Relaxed structures: Ga3AlP2Sb2

One point defect at a time was put into Ga3AlP2Sb2: Al vacancy; Sb vacancy; Ga-on-Sb antisite. The perfect cell has 32 atoms. Its lattice was held, and the atoms relaxed.

A neutral Al vacancy in Ga3AlP2Sb2 (C2), 32-atom cell, relaxed in r2SCAN:
{"group": "C2", "cell": {"a": 11.604, "b": 11.61, "c": 12.889, "beta": 116.68}, "sites": [["Al", "2a", 0, 0.1451, 0], ["Al", "2a", 0, 0.6446, 0], ["Al", "2b", 0, 0.3897, 0.5], ["Ga", "4c", 0.0963, 0.1217, 0.745], ["Ga", "4c", 0.0998, 0.6262, 0.7458], ["Ga", "4c", 0.1083, 0.8772, 0.2493], ["Ga", "4c", 0.1257, 0.3772, 0.2607], ["Ga", "4c", 0.2421, 0.3565, 0.9956], ["Ga", "4c", 0.2492, 0.1043, 0.4956], ["P", "4c", 0.0495, 0.2512, 0.8666], ["P", "4c", 0.0645, 0.7521, 0.8773], ["P", "4c", 0.0662, 0.9947, 0.3762], ["P", "4c", 0.0663, 0.4968, 0.3772], ["Sb", "4c", 0.1468, 0.755, 0.5991], ["Sb", "4c", 0.189, 0.2455, 0.6259], ["Sb", "4c", 0.1919, 0.0023, 0.1256], ["Sb", "4c", 0.1925, 0.502, 0.1266]]}

A neutral Al vacancy in Ga3AlP2Sb2 (C2), 32-atom cell, relaxed in PBEsol:
{"group": "C2", "cell": {"a": 11.572, "b": 11.577, "c": 12.845, "beta": 116.75}, "sites": [["Al", "2a", 0, 0.1453, 0], ["Al", "2a", 0, 0.6451, 0], ["Al", "2b", 0, 0.3901, 0.5], ["Ga", "4c", 0.0953, 0.1195, 0.7433], ["Ga", "4c", 0.1005, 0.628, 0.7448], ["Ga", "4c", 0.1072, 0.8775, 0.2501], ["Ga", "4c", 0.1247, 0.3778, 0.261], ["Ga", "4c", 0.2413, 0.3554, 0.9941], ["Ga", "4c", 0.2482, 0.1049, 0.4934], ["P", "4c", 0.0489, 0.2502, 0.8648], ["P", "4c", 0.0647, 0.99, 0.3808], ["P", "4c", 0.065, 0.7524, 0.8772], ["P", "4c", 0.0663, 0.4986, 0.3778], ["Sb", "4c", 0.1457, 0.7595, 0.5976], ["Sb", "4c", 0.1894, 0.2449, 0.626], ["Sb", "4c", 0.192, 0.0022, 0.1267], ["Sb", "4c", 0.1923, 0.5013, 0.1261]]}

A neutral Sb vacancy in Ga3AlP2Sb2 (C2), 32-atom cell, relaxed in r2SCAN:
31
Lattice="2.5914 5.8051 -5.1913 -2.5914 5.8051 5.1913 12.8889 0 -0.034" pbc="T T T"
Ga 11.487 4.352 -3.667
Ga 5.39 6.931 -3.621
P 3.255 5.768 -3.266
Al 7.42 4.482 -3.124
Al 1.328 7.002 -2.583
P 5.768 3.004 -2.089
P 12.307 5.746 -1.89
P 5.816 8.645 -1.941
Ga 3.875 4.326 -1.477
Ga 10.425 7.197 -1.509
Ga 4.097 10.122 -1.125
Sb 8.308 5.774 -0.849
Sb 1.899 8.705 -0.613
Sb 2.023 2.733 -0.508
Ga 6.76 1.991 -0.224
Ga 12.824 10.375 -0.054
Ga 6.506 7.493 -0.005
Ga 0.099 4.476 0.156
Sb 10.953 2.89 0.643
Sb 4.507 5.835 0.614
Sb 10.917 8.686 0.628
Ga 8.911 4.392 1.367
Ga 2.412 7.203 1.5
P 7.079 2.906 1.923
P 6.924 8.864 1.888
P 0.677 5.72 2.162
Al 5.093 4.12 2.546
Al -1.293 7.008 2.637
P 9.567 5.845 3.171
Ga 7.727 7.374 3.636
Sb 5.756 5.787 4.533

A neutral Sb vacancy in Ga3AlP2Sb2 (C2), 32-atom cell, relaxed in PBEsol:
31
Lattice="2.5865 5.7887 -5.1759 -2.5865 5.7887 5.1759 12.8454 0 -0.0435" pbc="T T T"
Ga 11.45 4.338 -3.645
Ga 5.399 6.889 -3.611
P 3.257 5.752 -3.269
Al 7.364 4.5 -3.204
Al 1.332 6.973 -2.574
P 5.759 3.012 -2.108
P 12.278 5.722 -1.87
P 5.788 8.615 -1.94
Ga 3.864 4.311 -1.48
Ga 10.39 7.164 -1.513
Ga 4.094 10.094 -1.072
Sb 8.267 5.736 -0.883
Sb 1.887 8.679 -0.605
Sb 2.025 2.719 -0.491
Ga 6.756 2.007 -0.243
Ga 12.769 10.355 -0.075
Ga 6.504 7.479 -0.011
Ga 0.108 4.461 0.183
Sb 10.913 2.881 0.637
Sb 4.497 5.83 0.6
Sb 10.875 8.661 0.617
Ga 8.87 4.381 1.348
Ga 2.396 7.175 1.506
P 7.057 2.893 1.917
P 6.881 8.858 1.877
P 0.681 5.689 2.194
Al 5.068 4.104 2.529
Al -1.29 6.986 2.635
P 9.518 5.838 3.144
Ga 7.686 7.366 3.611
Sb 5.736 5.766 4.519

A neutral Ga-on-Sb antisite in Ga3AlP2Sb2 (C2), 32-atom cell, spin-polarized, relaxed in r2SCAN:
32
Lattice="2.5914 5.8051 -5.1913 -2.5914 5.8051 5.1913 12.8889 0 -0.034" pbc="T T T"
Ga 7.096 5.846 -4.567
Ga 11.514 4.364 -3.736
Ga 5.179 7.189 -3.683
P 3.246 5.814 -3.256
Al 7.685 4.145 -2.677
Al 1.307 7.037 -2.592
P 5.772 2.901 -1.98
P 12.258 5.799 -1.967
P 5.817 8.708 -1.948
Ga 3.946 4.356 -1.503
Ga 10.415 7.265 -1.523
Sb 8.364 5.812 -0.716
Sb 1.959 2.866 -0.621
Sb 1.954 8.738 -0.649
Ga 6.335 1.63 -0.01
Ga 0.02 4.556 0.019
Ga 6.449 7.474 -0.017
Ga 0.001 10.381 -0.004
Sb 10.958 2.906 0.614
Sb 4.512 5.807 0.63
Sb 10.959 8.711 0.618
Ga 8.919 4.354 1.437
Ga 2.462 7.253 1.464
P 7.084 2.891 1.9
P 7.065 8.727 1.919
P 0.657 5.781 1.978
Al 5.16 4.124 2.581
Al -1.286 7.022 2.6
P 9.643 5.808 3.202
Ga 7.798 7.267 3.678
Ga 1.452 4.405 3.803
Sb 5.745 5.826 4.529

A neutral Ga-on-Sb antisite in Ga3AlP2Sb2 (C2), 32-atom cell, spin-polarized, relaxed in PBEsol (doubtful):
32
Lattice="2.5865 5.7887 -5.1759 -2.5865 5.7887 5.1759 12.8454 0 -0.0435" pbc="T T T"
Ga 7.084 5.853 -4.566
Ga 11.47 4.353 -3.74
Ga 5.149 7.149 -3.67
P 3.232 5.791 -3.24
Al 7.653 4.14 -2.681
Al 14.135 7.005 -2.627
P 5.76 2.885 -1.975
P 12.201 5.776 -1.973
P 5.793 8.678 -1.947
Ga 3.943 4.336 -1.501
Ga 10.376 7.25 -1.532
Sb 8.332 5.801 -0.721
Sb 1.96 2.861 -0.61
Sb 1.943 8.702 -0.646
Ga 6.316 1.62 0.003
Ga 0.019 4.548 0.016
Ga 6.425 7.46 -0.02
Ga 0 10.353 -0.003
Sb 10.924 2.901 0.602
Sb 4.499 5.793 0.622
Sb 10.919 8.689 0.605
Ga 8.895 4.354 1.433
Ga 2.454 7.225 1.466
P 7.073 2.894 1.88
P 7.038 8.709 1.905
P 0.663 5.756 1.976
Al 5.141 4.106 2.564
Al -1.271 7.004 2.593
P 9.621 5.799 3.188
Ga 7.776 7.245 3.652
Ga 1.428 4.387 3.8
Sb 5.729 5.817 4.498
